Relaxed structures: BP

In BP, one B atom in 27 was replaced by Fe or Cu. All runs used one cell of 54 atoms, in which the atoms and the lattice relaxed.

Fe substituting for B in BP (F-43m), 1 in 27, spin-polarized, relaxed in r2SCAN (VASP):
{"group": "F-43m", "cell": {"a": 13.658}, "sites": [["B", "16e", 0.1665, 0.1665, 0.6665], ["B", "16e", 0.1666, 0.1666, 0.3334], ["B", "24f", 0, 0, 0.3334], ["B", "48h", 0.0002, 0.1678, 0.8322], ["Fe", "4a", 0, 0, 0], ["P", "4d", 0.25, 0.25, 0.75], ["P", "16e", 0.0833, 0.0833, 0.4167], ["P", "16e", 0.0888, 0.0888, 0.0888], ["P", "24g", 0.0833, 0.25, 0.25], ["P", "48h", 0.0832, 0.0832, 0.75]]}

Fe substituting for B in BP (F-43m), 1 in 27, spin-polarized, relaxed in PBEsol (GPAW):
{"group": "F-43m", "cell": {"a": 13.629}, "sites": [["B", "16e", 0.1665, 0.1665, 0.6665], ["B", "16e", 0.1666, 0.1666, 0.3334], ["B", "24f", 0, 0, 0.3333], ["B", "48h", 0.0004, 0.1678, 0.8322], ["Fe", "4a", 0, 0, 0], ["P", "4d", 0.25, 0.25, 0.75], ["P", "16e", 0.0833, 0.0833, 0.4167], ["P", "16e", 0.0887, 0.0887, 0.0887], ["P", "24g", 0.0834, 0.25, 0.25], ["P", "48h", 0.0832, 0.0832, 0.75]]}

Cu substituting for B in BP (F-43m), 1 in 27, spin-polarized, relaxed in r2SCAN (VASP):
{"group": "F-43m", "cell": {"a": 13.668}, "sites": [["B", "16e", 0.1665, 0.1665, 0.6665], ["B", "16e", 0.1666, 0.1666, 0.3334], ["B", "24f", 0, 0, 0.3334], ["B", "48h", 0.0002, 0.1677, 0.1677], ["Cu", "4a", 0, 0, 0], ["P", "4d", 0.25, 0.25, 0.75], ["P", "16e", 0.0833, 0.0833, 0.4167], ["P", "16e", 0.0901, 0.0901, 0.0901], ["P", "24g", 0.0832, 0.25, 0.25], ["P", "48h", 0.0831, 0.0831, 0.75]]}

Cu substituting for B in BP (F-43m), 1 in 27, spin-polarized, relaxed in PBEsol (GPAW):
{"group": "F-43m", "cell": {"a": 13.644}, "sites": [["B", "16e", 0.1665, 0.1665, 0.6665], ["B", "16e", 0.1666, 0.1666, 0.3334], ["B", "24f", 0, 0, 0.3334], ["B", "48h", 0.0001, 0.1678, 0.1678], ["Cu", "4a", 0, 0, 0], ["P", "4d", 0.25, 0.25, 0.75], ["P", "16e", 0.0833, 0.0833, 0.4167], ["P", "16e", 0.0904, 0.0904, 0.0904], ["P", "24g", 0.0832, 0.25, 0.25], ["P", "48h", 0.0832, 0.0832, 0.75]]}
